Relaxed structures: Al4TeSe2S

One point defect at a time was put into Al4TeSe2S: S vacancy; Se vacancy (site 1 of 2). The perfect cell has 32 atoms. Its lattice was held, and the atoms relaxed.

Al4TeSe2S (P3m1), relaxed in PBE+D3 (CP2K):
{"group": "P3m1", "cell": {"a": 3.8, "c": 16.472}, "sites": [["Al", "1a", 0, 0, 0.18], ["Al", "1a", 0, 0, 0.3354], ["Al", "1c", "2/3", "1/3", 0.6578], ["Al", "1c", "2/3", "1/3", 0.813], ["S", "1a", 0, 0, 0.6], ["Se", "1c", "2/3", "1/3", 0.1102], ["Se", "1c", "2/3", "1/3", 0.4048], ["Te", "1a", 0, 0, 0.8989]]}

A neutral S vacancy in Al4TeSe2S (P3m1), 32-atom cell, relaxed in PBE+D3(BJ) (Quantum ESPRESSO):
{"group": "P3m1", "cell": {"a": 7.541, "c": 16.322}, "sites": [["Al", "1a", 0, 0, 0.1801], ["Al", "1a", 0, 0, 0.3368], ["Al", "1b", "1/3", "2/3", 0.6535], ["Al", "1b", "1/3", "2/3", 0.8083], ["Al", "3d", 0, 0.5, 0.1812], ["Al", "3d", 0.3046, 0.1523, 0.6528], ["Al", "3d", 0.3141, 0.1571, 0.8115], ["Al", "3d", 0.5001, 0.0003, 0.3382], ["S", "3d", 0.5017, 0.0035, 0.6012], ["Se", "1b", "1/3", "2/3", 0.1099], ["Se", "1b", "1/3", "2/3", 0.4082], ["Se", "3d", 0.3315, 0.1657, 0.4087], ["Se", "3d", 0.3343, 0.1672, 0.1099], ["Te", "1a", 0, 0, 0.9116], ["Te", "3d", 0.501, 0.0019, 0.8938]]}

A neutral S vacancy in Al4TeSe2S (P3m1), 32-atom cell, relaxed in PBE+D3 (CP2K):
{"group": "P3m1", "cell": {"a": 7.601, "c": 16.472}, "sites": [["Al", "1a", 0, 0, 0.1814], ["Al", "1a", 0, 0, 0.3369], ["Al", "1b", "1/3", "2/3", 0.6539], ["Al", "1b", "1/3", "2/3", 0.8084], ["Al", "3d", 0.3156, 0.1578, 0.6539], ["Al", "3d", 0.3243, 0.1622, 0.8108], ["Al", "3d", 0.5002, 0.0003, 0.1823], ["Al", "3d", 0.5002, 0.0004, 0.3381], ["S", "3d", 0.5009, 0.0018, 0.6], ["Se", "1b", "1/3", "2/3", 0.1125], ["Se", "1b", "1/3", "2/3", 0.4069], ["Se", "3d", 0.3316, 0.1658, 0.4077], ["Se", "3d", 0.334, 0.167, 0.1121], ["Te", "1a", 0, 0, 0.9031], ["Te", "3d", 0.5001, 0.0001, 0.8942]]}

A neutral Se vacancy (site 1 of 2) in Al4TeSe2S (P3m1), 32-atom cell, relaxed in PBE+D3(BJ) (Quantum ESPRESSO):
{"group": "P3m1", "cell": {"a": 7.541, "c": 16.322}, "sites": [["Al", "1a", 0, 0, 0.6576], ["Al", "1a", 0, 0, 0.8141], ["Al", "1c", "2/3", "1/3", 0.1824], ["Al", "1c", "2/3", "1/3", 0.3381], ["Al", "3d", 0.0004, 0.5002, 0.6562], ["Al", "3d", 0.0008, 0.5004, 0.8128], ["Al", "3d", 0.1494, 0.2988, 0.3378], ["Al", "3d", 0.1618, 0.3236, 0.1799], ["S", "1c", "2/3", "1/3", 0.5983], ["S", "3d", 0.1657, 0.3315, 0.5974], ["Se", "1a", 0, 0, 0.1022], ["Se", "3d", 0.001, 0.5005, 0.1121], ["Se", "3d", 0.0037, 0.5019, 0.4036], ["Te", "1c", "2/3", "1/3", 0.9], ["Te", "3d", 0.1671, 0.3342, 0.9009]]}

A neutral Se vacancy (site 1 of 2) in Al4TeSe2S (P3m1), 32-atom cell, relaxed in PBE+D3 (CP2K):
{"group": "P3m1", "cell": {"a": 7.601, "c": 16.472}, "sites": [["Al", "1a", 0, 0, 0.6567], ["Al", "1a", 0, 0, 0.812], ["Al", "1c", "2/3", "1/3", 0.1841], ["Al", "1c", "2/3", "1/3", 0.339], ["Al", "3d", 0.0004, 0.5002, 0.6555], ["Al", "3d", 0.0009, 0.5004, 0.811], ["Al", "3d", 0.1525, 0.305, 0.3384], ["Al", "3d", 0.1633, 0.3265, 0.1818], ["S", "1c", "2/3", "1/3", 0.5985], ["S", "3d", 0.1658, 0.3315, 0.5975], ["Se", "1a", 0, 0, 0.1071], ["Se", "3d", 0.0002, 0.5001, 0.1142], ["Se", "3d", 0.0024, 0.5012, 0.4045], ["Te", "1c", "2/3", "1/3", 0.8966], ["Te", "3d", 0.167, 0.334, 0.8975]]}
